Relaxed structures: SrAg4AsSb

A uniaxial stress strained SrAg4AsSb along [0001]. Positive strain is tensile. The atoms and the rest of the lattice relaxed, so that the only stress is the imposed one.

SrAg4AsSb (R3m), relaxed in PBE+D4 (CP2K):
{"group": "R3m", "cell": {"a": 4.646, "c": 24.476}, "sites": [["Ag", "3a", 0, 0, 0.1464], ["Ag", "3a", 0, 0, 0.4384], ["Ag", "3a", 0, 0, 0.5665], ["Ag", "3a", 0, 0, 0.8569], ["As", "3a", 0, 0, 0.2565], ["Sb", "3a", 0, 0, 0.7409], ["Sr", "3a", 0, 0, 0.9946]]}

SrAg4AsSb (R3m), -0.8% uniaxial strain along [0001], relaxed in PBEsol (VASP):
{"group": "R3m", "cell": {"a": 4.605, "c": 24.28}, "sites": [["Ag", "3a", 0, 0, 0.1427], ["Ag", "3a", 0, 0, 0.4328], ["Ag", "3a", 0, 0, 0.5635], ["Ag", "3a", 0, 0, 0.8539], ["As", "3a", 0, 0, 0.7446], ["Sb", "3a", 0, 0, 0.2573], ["Sr", "3a", 0, 0, 0.0051]]}

SrAg4AsSb (R3m), -0.8% uniaxial strain along [0001], relaxed in PBE+D4 (CP2K):
{"group": "R3m", "cell": {"a": 4.654, "c": 24.279}, "sites": [["Ag", "3a", 0, 0, 0.1461], ["Ag", "3a", 0, 0, 0.4381], ["Ag", "3a", 0, 0, 0.5666], ["Ag", "3a", 0, 0, 0.8571], ["As", "3a", 0, 0, 0.2568], ["Sb", "3a", 0, 0, 0.7406], ["Sr", "3a", 0, 0, 0.9948]]}

SrAg4AsSb (R3m), -1.6% uniaxial strain along [0001], relaxed in PBEsol (VASP):
{"group": "R3m", "cell": {"a": 4.613, "c": 24.084}, "sites": [["Ag", "3a", 0, 0, 0.1425], ["Ag", "3a", 0, 0, 0.4328], ["Ag", "3a", 0, 0, 0.5637], ["Ag", "3a", 0, 0, 0.8542], ["As", "3a", 0, 0, 0.7442], ["Sb", "3a", 0, 0, 0.2576], ["Sr", "3a", 0, 0, 0.005]]}

SrAg4AsSb (R3m), -1.6% uniaxial strain along [0001], relaxed in PBE+D4 (CP2K):
{"group": "R3m", "cell": {"a": 4.661, "c": 24.083}, "sites": [["Ag", "3a", 0, 0, 0.1427], ["Ag", "3a", 0, 0, 0.4332], ["Ag", "3a", 0, 0, 0.5622], ["Ag", "3a", 0, 0, 0.8542], ["As", "3a", 0, 0, 0.7429], ["Sb", "3a", 0, 0, 0.2597], ["Sr", "3a", 0, 0, 0.0051]]}

SrAg4AsSb (R3m), -2.4% uniaxial strain along [0001], relaxed in PBEsol (VASP):
{"group": "R3m", "cell": {"a": 4.62, "c": 23.888}, "sites": [["Ag", "3a", 0, 0, 0.1423], ["Ag", "3a", 0, 0, 0.4327], ["Ag", "3a", 0, 0, 0.5639], ["Ag", "3a", 0, 0, 0.8544], ["As", "3a", 0, 0, 0.7439], ["Sb", "3a", 0, 0, 0.258], ["Sr", "3a", 0, 0, 0.0048]]}

SrAg4AsSb (R3m), -2.4% uniaxial strain along [0001], relaxed in PBE+D4 (CP2K):
{"group": "R3m", "cell": {"a": 4.669, "c": 23.887}, "sites": [["Ag", "3a", 0, 0, 0.1456], ["Ag", "3a", 0, 0, 0.4375], ["Ag", "3a", 0, 0, 0.5669], ["Ag", "3a", 0, 0, 0.8575], ["As", "3a", 0, 0, 0.2574], ["Sb", "3a", 0, 0, 0.7399], ["Sr", "3a", 0, 0, 0.9951]]}

SrAg4AsSb (R3m), -2.4% uniaxial strain along [0001], other dimensions held, relaxed in PBEsol (VASP):
{"group": "R3m", "cell": {"a": 4.599, "c": 23.888}, "sites": [["Ag", "3a", 0, 0, 0.1425], ["Ag", "3a", 0, 0, 0.4325], ["Ag", "3a", 0, 0, 0.5639], ["Ag", "3a", 0, 0, 0.8543], ["As", "3a", 0, 0, 0.7437], ["Sb", "3a", 0, 0, 0.2583], ["Sr", "3a", 0, 0, 0.0049]]}

SrAg4AsSb (R3m), -2.4% uniaxial strain along [0001], other dimensions held, relaxed in PBE+D4 (CP2K):
{"group": "R3m", "cell": {"a": 4.646, "c": 23.887}, "sites": [["Ag", "3a", 0, 0, 0.1457], ["Ag", "3a", 0, 0, 0.4376], ["Ag", "3a", 0, 0, 0.567], ["Ag", "3a", 0, 0, 0.8574], ["As", "3a", 0, 0, 0.2576], ["Sb", "3a", 0, 0, 0.7397], ["Sr", "3a", 0, 0, 0.995]]}
